Crystal record: Li3Ag3H5Br (P3m1)

This crystal was derived from Li3Ag3Cl5Br (P3m1; itself made from LiCl by substitution) by replacing Cl by H.

The geometry is from PBEsol (VASP, 520 eV cutoff) under symmetry constraints. Values from the machine-learned potential SevenNet-l3i5 follow a separate relaxation.

Computing times, on virtual CPUs of a shared server
Method | k-points | One run
PBEsol (VASP) | 13×13×2 | 3.6 min on 1 CPU
SevenNet-l3i5 | n/a | 1.1 s on 1 CPU
One run is the wall time to compute the 12-atom cell from scratch, at fixed geometry with those k-points, plus any analysis of its bands, orbitals and charges, which differs between methods.

An atom moved by 0.9 Å as the cell relaxed, so its bonds may not be those that it was built with. A machine-learned potential finds that this structure, once disturbed, distorts and gains at least 104 meV per atom. The density of states is a broadened average over interpolated bands, and can be 20% or more from the value at the Fermi level itself. The formation energy's elemental references include the Br2 molecule.

The crystal is trigonal (P3m1). Its primitive cell in extended XYZ format, in Å:
12
Lattice="3.1491 0 0 -1.5745 2.7272 0 0 0 15.8736" pbc="T T T"
Li 1.575 0.909 5.559
Li 0 0 7.826
Li 0 1.818 10.098
H 1.575 0.909 1.633
H 0 0 4.254
H 0 1.818 6.646
H 1.575 0.909 8.913
H 0 0 11.337
Br 0 1.818 14.491
Ag 0 0 0.983
Ag 0 1.818 3.307
Ag 1.575 0.909 12.258

Method | Formation energy (eV/atom) | Volume per atom (Å³) | Density of states within 0.4 eV of E_F (states/eV per atom)
PBEsol | −0.114 | 11.36 | 0.08
SevenNet-l3i5 | −0.058 | 12.21 | n/a

It has no band gap in PBEsol, and the states at the Fermi level are mainly Br p. Local-orbital LDA in the program SIESTA disagrees on the formation energy, giving −0.256 eV/atom.

At 0 K, SevenNet-l3i5 finds it unstable, with imaginary vibration at the zone centre (down to 305i cm⁻¹).